Relaxed structures: NaO

In NaO, a fraction x of the O atoms was replaced by S. Every composition used one cell of 12 atoms with 6 of these sites, and the atoms and the lattice relaxed.

NaO (P-62m), relaxed in PBE (SIESTA):
{"group": "P-62m", "cell": {"a": 6.301, "c": 4.51}, "sites": [["Na", "3f", 0, 0.3651, 0], ["Na", "3g", 0, 0.6988, 0.5], ["O", "2e", 0, 0, 0.1712], ["O", "4h", "1/3", "2/3", 0.327]]}

Na6SO5 (P3), relaxed in r2SCAN (our DFT code):
{"group": "P3", "cell": {"a": 6.457, "c": 4.587}, "sites": [["Na", "3d", 0.0314, 0.6156, 0.4873], ["Na", "3d", 0.3401, 0.0295, 0.9839], ["O", "1a", 0, 0, 0.7637], ["O", "1b", "1/3", "2/3", 0.1457], ["O", "1b", "1/3", "2/3", 0.8141], ["O", "1c", "2/3", "1/3", 0.3164], ["O", "1c", "2/3", "1/3", 0.6543], ["S", "1a", 0, 0, 0.3921]]}

Na3S2O (P3), relaxed in r2SCAN (our DFT code):
{"group": "P3", "cell": {"a": 7.253, "c": 5.036}, "sites": [["Na", "3d", 0.0363, 0.4059, 0.0337], ["Na", "3d", 0.2794, 0.2652, 0.5277], ["O", "1a", 0, 0, 0.7603], ["O", "1b", "1/3", "2/3", 0.2635], ["S", "1a", 0, 0, 0.0978], ["S", "1b", "1/3", "2/3", 0.6029], ["S", "1c", "2/3", "1/3", 0.3351], ["S", "1c", "2/3", "1/3", 0.7563]]}

Na3S2O (P3), relaxed in PBE (SIESTA):
{"group": "P3", "cell": {"a": 7.366, "c": 5.074}, "sites": [["Na", "3d", 0.0349, 0.403, 0.0348], ["Na", "3d", 0.2809, 0.268, 0.5301], ["O", "1a", 0, 0, 0.7559], ["O", "1b", "1/3", "2/3", 0.2563], ["S", "1a", 0, 0, 0.0984], ["S", "1b", "1/3", "2/3", 0.6008], ["S", "1c", "2/3", "1/3", 0.334], ["S", "1c", "2/3", "1/3", 0.76]]}

NaS (P-62m), relaxed in PBEsol (VASP):
{"group": "P-62m", "cell": {"a": 7.599, "c": 5.284}, "sites": [["Na", "3f", 0, 0.3553, 0], ["Na", "3g", 0, 0.6887, 0.5], ["S", "2e", 0, 0, 0.2012], ["S", "4h", "1/3", "2/3", 0.2972]]}

NaS (P-62m), relaxed in r2SCAN (our DFT code):
{"group": "P-62m", "cell": {"a": 7.586, "c": 5.368}, "sites": [["Na", "3f", 0, 0.3562, 0], ["Na", "3g", 0, 0.6898, 0.5], ["S", "2e", 0, 0, 0.1982], ["S", "4h", "1/3", "2/3", 0.3002]]}

NaS (P-62m), relaxed in PBE (SIESTA):
{"group": "P-62m", "cell": {"a": 7.708, "c": 5.388}, "sites": [["Na", "3f", 0, 0.3534, 0], ["Na", "3g", 0, 0.6871, 0.5], ["S", "2e", 0, 0, 0.2011], ["S", "4h", "1/3", "2/3", 0.2974]]}
